Relaxed structures: W3Cr

In W3Cr, every Cr atom was replaced by Mn or Fe. Each began in the structure of W3Cr, and the atoms and the lattice relaxed within its symmetry.

W3Cr (Fm-3m), relaxed in AM05 (VASP):
{"group": "Fm-3m", "cell": {"a": 6.158}, "sites": [["Cr", "4b", 0, 0, 0.5], ["W", "4a", 0, 0, 0], ["W", "8c", 0.25, 0.25, 0.25]]}

W3Cr (Fm-3m), relaxed in OFR2 (VASP):
{"group": "Fm-3m", "cell": {"a": 6.173}, "sites": [["Cr", "4b", 0, 0, 0.5], ["W", "4a", 0, 0, 0], ["W", "8c", 0.25, 0.25, 0.25]]}

W3Cr (Fm-3m), relaxed in revTPSS (VASP):
{"group": "Fm-3m", "cell": {"a": 6.143}, "sites": [["Cr", "4b", 0, 0, 0.5], ["W", "4a", 0, 0, 0], ["W", "8c", 0.25, 0.25, 0.25]]}

W3Cr (Fm-3m), relaxed in HSE06 (our DFT code):
{"group": "Fm-3m", "cell": {"a": 6.185}, "sites": [["Cr", "4b", 0, 0, 0.5], ["W", "4a", 0, 0, 0], ["W", "8c", 0.25, 0.25, 0.25]]}

W3Mn (Fm-3m), spin-polarized, relaxed in r2SCAN (our DFT code):
{"group": "Fm-3m", "cell": {"a": 6.23}, "sites": [["Mn", "4b", 0, 0, 0.5], ["W", "4a", 0, 0, 0], ["W", "8c", 0.25, 0.25, 0.25]]}

W3Mn (Fm-3m), spin-polarized, relaxed in OFR2 (VASP):
{"group": "Fm-3m", "cell": {"a": 6.18}, "sites": [["Mn", "4b", 0, 0, 0.5], ["W", "4a", 0, 0, 0], ["W", "8c", 0.25, 0.25, 0.25]]}

W3Mn (Fm-3m), spin-polarized, relaxed in revTPSS (VASP):
{"group": "Fm-3m", "cell": {"a": 6.14}, "sites": [["Mn", "4b", 0, 0, 0.5], ["W", "4a", 0, 0, 0], ["W", "8c", 0.25, 0.25, 0.25]]}

W3Mn (Fm-3m), spin-polarized, relaxed in HSE06 (our DFT code):
{"group": "Fm-3m", "cell": {"a": 6.276}, "sites": [["Mn", "4b", 0, 0, 0.5], ["W", "4a", 0, 0, 0], ["W", "8c", 0.25, 0.25, 0.25]]}

W3Fe (Fm-3m), spin-polarized, not the ground state, relaxed in OFR2 (VASP):
{"group": "Fm-3m", "cell": {"a": 6.173}, "sites": [["Fe", "4b", 0, 0, 0.5], ["W", "4a", 0, 0, 0], ["W", "8c", 0.25, 0.25, 0.25]]}

W3Fe (Fm-3m), spin-polarized, not the ground state, relaxed in revTPSS (VASP):
{"group": "Fm-3m", "cell": {"a": 6.138}, "sites": [["Fe", "4b", 0, 0, 0.5], ["W", "4a", 0, 0, 0], ["W", "8c", 0.25, 0.25, 0.25]]}

W3Fe (Fm-3m), spin-polarized, not the ground state, relaxed in HSE06 (our DFT code):
{"group": "Fm-3m", "cell": {"a": 6.233}, "sites": [["Fe", "4b", 0, 0, 0.5], ["W", "4a", 0, 0, 0], ["W", "8c", 0.25, 0.25, 0.25]]}
